Relaxed structures: Cu2GaAlS4

In Cu2GaAlS4, every Al atom was replaced by Sc, Ti or V. Each began in the structure of Cu2GaAlS4, and the atoms and the lattice relaxed within its symmetry.

Cu2GaAlS4 (I-4), relaxed in r2SCAN (VASP):
{"group": "I-4", "cell": {"a": 5.308, "c": 10.482}, "sites": [["Al", "2c", 0, 0.5, 0.25], ["Cu", "2b", 0, 0, 0.5], ["Cu", "2d", 0, 0.5, 0.75], ["Ga", "2a", 0, 0, 0], ["S", "8g", 0.2463, 0.7477, 0.1261]]}

Cu2GaScS4 (I-4), relaxed in PBEsol (VASP):
{"group": "I-4", "cell": {"a": 5.308, "c": 10.953}, "sites": [["Cu", "2b", 0, 0, 0.5], ["Cu", "2d", 0, 0.5, 0.75], ["Ga", "2a", 0, 0, 0], ["S", "8g", 0.2364, 0.7365, 0.6191], ["Sc", "2c", 0, 0.5, 0.25]]}

Cu2GaTiS4 (I-4), spin-polarized, relaxed in PBEsol (VASP):
{"group": "I-4", "cell": {"a": 5.256, "c": 10.778}, "sites": [["Cu", "2b", 0, 0, 0.5], ["Cu", "2d", 0, 0.5, 0.75], ["Ga", "2a", 0, 0, 0], ["S", "8g", 0.2433, 0.7474, 0.6236], ["Ti", "2c", 0, 0.5, 0.25]]}

Cu2GaVS4 (I-4), spin-polarized, relaxed in PBEsol (VASP):
{"group": "I-4", "cell": {"a": 5.246, "c": 10.584}, "sites": [["Cu", "2b", 0, 0, 0.5], ["Cu", "2d", 0, 0.5, 0.75], ["Ga", "2a", 0, 0, 0], ["S", "8g", 0.2465, 0.7507, 0.6255], ["V", "2c", 0, 0.5, 0.25]]}

Cu2GaTiS4 (I-4), held on the lattice of Cu2GaAlS4, spin-polarized, relaxed in r2SCAN (VASP):
{"group": "I-4", "cell": {"a": 5.308, "c": 10.482}, "sites": [["Cu", "2b", 0, 0, 0.5], ["Cu", "2d", 0, 0.5, 0.75], ["Ga", "2a", 0, 0, 0], ["S", "8g", 0.2445, 0.2553, 0.8778], ["Ti", "2c", 0, 0.5, 0.25]]}

Cu2GaTiS4 (I-4), held on the lattice of Cu2GaAlS4, spin-polarized, relaxed in PBEsol (VASP):
{"group": "I-4", "cell": {"a": 5.271, "c": 10.465}, "sites": [["Cu", "2b", 0, 0, 0.5], ["Cu", "2d", 0, 0.5, 0.75], ["Ga", "2a", 0, 0, 0], ["S", "8g", 0.2427, 0.7468, 0.6237], ["Ti", "2c", 0, 0.5, 0.25]]}
